Rb2K2Cd2SnSi (Amm2)

This crystal was derived from RbKCdSn (Amm2) by replacing 50% of the Sn by Si in an ordered pattern.

The geometry is from r2SCAN (VASP, 450 eV cutoff) under symmetry constraints. Single-point runs followed with the hybrid HSE06 (VASP). Values from PBEsol (VASP) and the machine-learned potential PET-OMat-S follow a separate relaxation.

Computing times, on virtual CPUs of a shared Intel Xeon server
Method | k-points | One run
r2SCAN (VASP) | 4×4×4 | not given
r2SCAN (GPAW) | 4×4×4 | 4.1 min on 8 CPUs
PBEsol (VASP) | 4×4×4 | not given
SCAN (VASP) | 4×4×4 | not given
r2SCAN0 (VASP) | 3×2×2 | not given
HSE06 (VASP) | 3×2×2 | not given
PET-OMat-S | n/a | under 1 s on 1 CPU
One run is the wall time to compute the 8-atom cell from scratch, at fixed geometry with those k-points, plus any analysis of its bands, orbitals and charges, which differs between methods.

Band gap (eV): r2SCAN gives 0.30, HSE06 gives 0.46, PBEsol gives 0.12
Formation energy (eV/atom): r2SCAN gives −0.176, PBEsol gives −0.101, PET-OMat-S gives −0.117
Volume per atom (Å³): r2SCAN gives 37.51, PBEsol gives 36.13, PET-OMat-S gives 38.75
Bulk modulus (GPa): r2SCAN gives 16, PBEsol gives 16, PET-OMat-S gives 13
Harmonic-mean electron mass (m_e): r2SCAN gives 0.580
Harmonic-mean hole mass (m_e): r2SCAN gives 0.90
Shear modulus (GPa): r2SCAN gives 8, PBEsol gives 8, PET-OMat-S gives 7

In r2SCAN the gap is indirect; the valence edge is mainly Sn p and Si p. r2SCAN0 typically makes a semiconductor's gap 0.7 eV too wide. The hybrid r2SCAN0 in the program VASP disagrees on the band gap, giving 1.12 eV.

At 0 K, PBEsol finds no imaginary vibration at the zone centre.

The crystal is orthorhombic (Amm2). Its primitive cell in extended XYZ format, in Å:
8
Lattice="6.5151 0 0 0 5.4848 4.1983 0 -5.4848 4.1983" pbc="T T T"
K 3.258 1.836 2.507
K 3.258 -1.836 2.507
Rb 0 -3.59 4.337
Rb 0 3.59 4.337
Cd 1.563 0 5.355
Cd 4.952 0 5.355
Si 0 0 3.336
Sn 3.258 0 7.552